Monoclinic RuRhCoNi from first principles

RuRhCoNi was modelled from RuRhCo2 (P3m1; itself made from Co by substitution) by making a 2 + 2 superlattice of Co and Ni (11-20) planes.

How was it computed?
VASP relaxed the cell in PBEsol, with PBE PAW potentials (Co, Ni, Ru_pv, Rh_pv), a 450 eV cutoff, Gaussian smearing of 0.1 eV. A copy was also relaxed with the machine-learned potential PET-OMat-S.

Computing times, on virtual CPUs of a shared server
Method | k-points | One run
PBEsol (VASP) | 7×6×4 | 6.3 min on 16 CPUs
PET-OMat-S | n/a | under 1 s on 1 CPU
One run is the wall time to compute the 16-atom cell from scratch, at fixed geometry with those k-points, plus any analysis of its bands, orbitals and charges, which differs between methods.

The density of states is a broadened average over interpolated bands, and can be 20% or more from the value at the Fermi level itself. The spins were started parallel, and another order may lie lower.

Where are the atoms?
data_RuRhCoNi
_symmetry_space_group_name_H-M 'Pc'
_symmetry_Int_Tables_number 7
_cell_length_a 8.144
_cell_length_b 5.239
_cell_length_c 4.54
_cell_angle_alpha 90
_cell_angle_beta 90.01
_cell_angle_gamma 90
loop_
_atom_site_label
_atom_site_fract_x
_atom_site_fract_y
_atom_site_fract_z
Ni1 0.8845 0.1265 0.1674
Co1 0.886 0.6215 0.1658
Ni2 0.1182 0.1262 0.8332
Co2 0.1181 0.3776 0.334
Ru1 0.3666 0.1244 0.1663
Ru2 0.3656 0.625 0.167
Rh1 0.6303 0.1247 0.8331
Rh2 0.6307 0.3749 0.3333

What does the calculation predict?
Property | PBEsol | PET-OMat-S
Formation energy (eV/atom) | 0.099 | 0.095
Spin moment per atom (μB) | 0.56 | n/a
Volume per atom (Å³) | 12.11 | 12.60
Bulk modulus (GPa) | n/a | 220
Density of states within 0.4 eV of E_F (states/eV per atom) | 1.25 | n/a

It has no band gap in PBEsol, and the states at the Fermi level are mainly Co d, Ni d, Rh d and Ru d.

What is known of its stability?
At 0 K, PET-OMat-S finds no imaginary vibration in a supercell of 64 atoms. In PBEsol it is unstable against its elements.